Relaxed structures: Ti4O5

In Ti4O5, every Ti atom was replaced by Ni, Ge, Mo or Sn. Each began in the structure of Ti4O5, and the atoms and the lattice relaxed within its symmetry.

Ge4O5 (I4/m), unstable to distortion according to a learned potential, relaxed in PBE (GPAW):
{"group": "I4/m", "cell": {"a": 8.444, "c": 3.735}, "sites": [["Ge", "8h", 0.0522, 0.2642, 0.5], ["O", "2b", 0, 0, 0.5], ["O", "8h", 0.1265, 0.3484, 0]]}

Sn4O5 (I4/m), unstable to distortion according to a learned potential, relaxed in PBE (GPAW):
{"group": "I4/m", "cell": {"a": 8.063, "c": 4.618}, "sites": [["O", "2b", 0, 0, 0.5], ["O", "8h", 0.0675, 0.3436, 0], ["Sn", "8h", 0.0753, 0.2888, 0.5]]}

Mo4O5 (I4/m), held on the lattice of Ti4O5, relaxed in PBE (GPAW):
{"group": "I4/m", "cell": {"a": 6.641, "c": 4.177}, "sites": [["Mo", "8h", 0.0695, 0.3107, 0.5], ["O", "2b", 0, 0, 0.5], ["O", "8h", 0.1228, 0.2576, 0]]}
